Relaxed structures: Bi

In pure Bi, every Bi atom was replaced by Sn or Sb. Each began in the structure of Bi, and the atoms and the lattice relaxed within its symmetry.

Bi (C2/m), unstable to distortion according to a learned potential, relaxed in PBEsol (VASP):
{"group": "C2/m", "cell": {"a": 6.935, "b": 6.056, "c": 3.342, "beta": 112.97}, "sites": [["Bi", "4i", 0.2479, 0, 0.1572]]}

Sn (Imma), relaxed in PBEsol (VASP):
{"group": "Imma", "cell": {"a": 5.655, "b": 5.993, "c": 3.168}, "sites": [["Sn", "4e", 0, 0.25, 0.06]]}

Sn (Imma), relaxed in LDA (CP2K):
{"group": "Imma", "cell": {"a": 5.659, "b": 5.853, "c": 3.141}, "sites": [["Sn", "4e", 0, 0.25, 0.0963]]}

Sb (P4/mmm), unstable to distortion according to a learned potential, relaxed in SCAN (VASP):
{"group": "P4/mmm", "cell": {"a": 3.085, "c": 3.062}, "sites": [["Sb", "1a", 0, 0, 0]]}

Sb (P4/mmm), unstable to distortion according to a learned potential, relaxed in LDA (CP2K):
{"group": "P4/mmm", "cell": {"a": 3.059, "c": 3.034}, "sites": [["Sb", "1a", 0, 0, 0]]}
